Relaxed structures: PtPdSe3S

The Se and S atoms of PtPdSe3S were arranged in different patterns on the sites that they share. All patterns used one cell of 12 atoms with 8 of these sites, and the atoms and the lattice relaxed.

PtPdSe3S (P1), relaxed in r2SCAN+D3(BJ) (VASP):
12
Lattice="-5.7436 1.8109 0.1148 0.0125 7.2798 0.0005 1.0126 -3.6385 -6.2206" pbc="T T T"
Se -0.442 -1.825 -5.421
Se -0.508 1.832 -5.424
Se -3.805 1.816 -3.842
Se -3.728 5.443 -3.832
Pt 0.485 1.841 -3.124
Pt 0.499 5.441 -3.102
Se -1.021 0.007 -2.314
S -0.867 3.64 -2.306
S -4.375 7.271 -0.758
Se -4.241 3.625 -0.731
Pd -0.003 3.66 -0.058
Pd 0.013 7.258 -0.034

PtPdSe3S (P1), relaxed in rev-vdW-DF2 (VASP) (doubtful: it relaxed to a cell whose proportions differ from the given one's by over 8%):
12
Lattice="-5.6851 1.8243 0.1365 0.013 7.3358 0.0007 1.0244 -3.6666 -6.2698" pbc="T T T"
Se -0.435 -1.84 -5.465
Se -0.506 1.846 -5.468
Se -3.733 1.829 -3.853
Se -3.65 5.485 -3.841
Pt 0.491 1.857 -3.147
Pt 0.505 5.482 -3.124
Se -1.028 0.008 -2.332
S -0.865 3.668 -2.323
Se -4.171 3.652 -0.713
S -4.312 7.325 -0.742
Pd -0.003 3.689 -0.06
Pd 0.015 7.312 -0.034

PtPdSe3S (C2/m), P-1 order with 46% unlike pairs, relaxed in rev-vdW-DF2 (VASP) (doubtful: it relaxed to a cell whose proportions differ from the given one's by over 8%):
{"group": "C2/m", "cell": {"a": 12.971, "b": 7.463, "c": 4.87, "beta": 90.42}, "sites": [["Pd", "4e", 0.25, 0.25, 0], ["Pt", "2a", 0, 0, 0], ["Pt", "2b", 0, 0.5, 0], ["S", "4i", 0.1658, 0.5, 0.222], ["Se", "4i", 0.1662, 0, 0.2686], ["Se", "8j", 0.0791, 0.2486, 0.72]]}

PtPdSe3S (P-1), P-1 order with 42% unlike pairs, relaxed in rev-vdW-DF2 (VASP) (doubtful: it relaxed to a cell whose proportions differ from the given one's by over 8%):
{"group": "P-1", "cell": {"a": 5.98, "b": 7.337, "c": 7.339, "alpha": 119.93, "beta": 107.83, "gamma": 90.51}, "sites": [["Pd", "2i", 0.4995, 0.7437, 0.7435], ["Pt", "2i", 0.4976, 0.2512, 0.7469], ["S", "2i", 0.2814, 0.377, 0.5106], ["Se", "2i", 0.2538, 0.8738, 0.4992], ["Se", "2i", 0.2543, 0.3746, 0.0001], ["Se", "2i", 0.2686, 0.8759, 0.0057]]}
